Relaxed structures: Sn2SSe

In a sheet of Sn2SSe, a fraction x of the Sn atoms was replaced by Pb. Every composition used one cell of 8 atoms with 4 of these sites, and the atoms and the in-plane lattice relaxed.

A sheet of Sn3PbS2Se2, relaxed in PBEsol (GPAW):
8
Lattice="-4.1471 4.28 0 -4.1471 -4.28 0 0 0 15.7749" pbc="T T F"
Pb -4.147 -3.48 6.425
Sn -4.147 0.774 6.536
Se -6.195 -1.231 6.593
Se -2.099 -1.231 6.593
S -4.147 -3.317 9.088
S -4.147 0.948 9.084
Sn -6.206 -1.54 9.274
Sn -2.088 -1.54 9.274

A sheet of SnPbSSe, relaxed in PBEsol (GPAW):
8
Lattice="-4.2038 4.2494 0 -4.2034 -4.249 0 0 0 15.7871" pbc="T T F"
Pb -4.18 -3.453 6.463
Se -6.285 -1.286 6.511
Sn -4.212 0.777 6.545
Se -2.134 -1.199 6.599
S -4.092 -3.342 9.135
S -4.309 0.905 9.103
Sn -2.115 -1.526 9.279
Pb -6.302 -1.414 9.278

A sheet of SnPb3S2Se2, relaxed in PBEsol (GPAW):
8
Lattice="-4.2348 4.2721 0 -4.2348 -4.2721 0 0 0 15.8073" pbc="T T F"
Pb -4.253 -3.463 6.504
Se -2.117 -1.311 6.5
Pb -4.216 0.809 6.504
Se -6.352 -1.231 6.592
S -4.358 -3.357 9.164
S -4.111 0.915 9.164
Sn -6.352 -1.548 9.288
Pb -2.117 -1.409 9.279
